Relaxed structures: InGa3O6

The Ga and In atoms of InGa3O6 were arranged in different patterns on the sites that they share. All patterns used one cell of 20 atoms with 8 of these sites, and the atoms and the lattice relaxed.

InGa3O6 (R-3), R-3 order with 50% unlike pairs, relaxed in PBEsol (VASP):
{"group": "R-3", "cell": {"a": 5.133, "c": 27.503}, "sites": [["Ga", "6c", 0, 0, 0.0699], ["Ga", "6c", 0, 0, 0.1758], ["Ga", "6c", 0, 0, 0.3223], ["In", "6c", 0, 0, 0.43], ["O", "18f", 0.0016, 0.3119, 0.6269], ["O", "18f", 0.0279, 0.7234, 0.8746]]}

InGa3O6 (R32), relaxed in PBEsol (VASP):
{"group": "R32", "cell": {"a": 5.146, "c": 27.475}, "sites": [["Ga", "6c", 0, 0, 0.0544], ["Ga", "6c", 0, 0, 0.1947], ["Ga", "6c", 0, 0, 0.4486], ["In", "6c", 0, 0, 0.3018], ["O", "9d", 0, 0.2777, 0], ["O", "9e", 0, 0.3033, 0.5], ["O", "18f", 0.0024, 0.6876, 0.7535]]}

InGa3O6 (R-3), R-3 order with 12% unlike pairs, relaxed in PBEsol (VASP):
{"group": "R-3", "cell": {"a": 5.125, "c": 27.58}, "sites": [["Ga", "6c", 0, 0, 0.0766], ["Ga", "6c", 0, 0, 0.1782], ["Ga", "6c", 0, 0, 0.4294], ["In", "6c", 0, 0, 0.3183], ["O", "18f", 0.0014, 0.6957, 0.8735], ["O", "18f", 0.0243, 0.3845, 0.2876]]}
